Relaxed structures: MoTaS4

One point defect at a time was put into MoTaS4: Ta-on-Mo antisite; H interstitial. The perfect cell has 24 atoms. Its lattice was held, and the atoms relaxed.

A neutral Ta-on-Mo antisite in MoTaS4 (P-6m2), 24-atom cell, relaxed in rev-vdW-DF2 (Quantum ESPRESSO):
{"group": "P-6m2", "cell": {"a": 6.492, "c": 12.255}, "sites": [["Mo", "3k", 0.0007, 0.5003, 0.5], ["S", "2g", 0, 0, 0.1297], ["S", "2i", "2/3", "1/3", 0.3751], ["S", "6n", 0.1688, 0.3377, 0.3735], ["S", "6n", 0.5001, 0.0001, 0.13], ["Ta", "1b", 0, 0, 0.5], ["Ta", "1e", "2/3", "1/3", 0], ["Ta", "3j", 0.1667, 0.3333, 0]]}

A neutral H interstitial in MoTaS4 (P-6m2), 24-atom cell, relaxed in rev-vdW-DF2 (Quantum ESPRESSO):
{"group": "P3m1", "cell": {"a": 6.492, "c": 12.255}, "sites": [["H", "1b", "1/3", "2/3", 0.9899], ["Mo", "1a", 0, 0, 0.4899], ["Mo", "3d", 0.5, 0, 0.4899], ["S", "1a", 0, 0, 0.1185], ["S", "1a", 0, 0, 0.8613], ["S", "1c", "2/3", "1/3", 0.3642], ["S", "1c", "2/3", "1/3", 0.6156], ["S", "3d", 0.1667, 0.3334, 0.3641], ["S", "3d", 0.1667, 0.3334, 0.6157], ["S", "3d", 0.5027, 0.0054, 0.858], ["S", "3d", 0.5027, 0.0054, 0.1218], ["Ta", "1c", "2/3", "1/3", 0.9899], ["Ta", "3d", 0.1687, 0.3375, 0.9899]]}
